TiFe5O8 (R-3m)

The starting structure is Materials Project mp-1216930.

VASP relaxed the atoms and the lattice in PBE+U, with PBE PAW potentials (O, Ti_pv, Fe_pv), a 520 eV cutoff, Gaussian smearing of 0.05 eV, U = 5.3 eV on Fe d and 5×5×5 k-points along the computed cell's own vectors. r2SCAN was run once at that geometry, with no U, from the same starting spins. The spins are collinear and spin–orbit coupling is left out, so no moment has an orbital part. An atom's moment is the part within a sphere round it, so the atoms' moments needn't add up to the cell's. In a test, such moments on V to Ni lay typically 0.2 to 0.4 μB from measured ordered moments. In a test, a search of spin orders like the one below ended with antiparallel spins for three in four known antiferromagnets, and with parallel ones for seven in eight ferromagnets.

Computing times, on virtual CPUs of a shared Intel Xeon server
Method | k-points | Work | Runs | Total CPU time
PBE+U (VASP) | 5×5×5 | 1 cell of 14 atoms, relaxed | 10 | 4.8 h
r2SCAN (VASP) | 5×5×5 | 1 cell of 14 atoms, fixed geometry | 1 | 28 min
A total includes any relaxation, mostly from another method's geometry, and further runs for band edges, spin states, other properties or references, whose cells and meshes can differ.

The PBE+U formation energy is against the pure elements, each relaxed by the same method but with no U on Fe. It includes the fitted corrections of Wang et al. (2021) that the Materials Project uses: −0.687 eV for each O and −2.256 eV for each Fe. In a test on known compounds, such values lay typically 0.05 eV per atom from measured enthalpies, and over 0.18 in one case of ten. It doesn't show whether the crystal is stable against other compounds.

Property | Method and value
Net spin moment of the 14-atom cell | PBE+U gives 2.00 μB, r2SCAN gives 3.14 μB
Formation energy | PBE+U gives −2.008 eV/atom
Volume | PBE+U gives 11.26 Å³ per atom

In PBE+U the state given has antiparallel spins that don't cancel, and a gap at the computed k-points. Its spins started with sizes of 5 μB on Fe. The crystal was first relaxed from a start with parallel spins, and two other patterns of signs were then tried at that geometry. The lower lay 106 meV per atom of Fe below the first state, so it was relaxed in its turn and is the one given. The first had parallel spins, with a net moment of 22.00 μB for this cell. An order that wasn't tried may lie lower. The relaxation kept the symmetry of the atoms and their starting spins. Any distortions of under 0.02 Å were then averaged out. r2SCAN reached another spin state than PBE+U did.

The crystal is trigonal, R-3m (No. 166, hexagonal axes), with a = 6.035 Å, c = 14.989 Å. These and the sites are of the conventional cell, and the computed one has 14 atoms.

Element | Site | Position | Spin moment in PBE+U (μB) | Spin moment in r2SCAN (μB)
O | 6c | 0, 0, 0.2579 | −0.06 | 0.03
O | 18h | 0.1755, 0.3511, 0.0906 | −0.07 | 0.00
Ti | 3b | 0, 0, 1/2 | −0.10 | −0.16
Fe | 6c | 0, 0, 0.1314 | −4.19 | −3.85
Fe | 9e | 0, 1/2, 0 | 3.68 | 3.71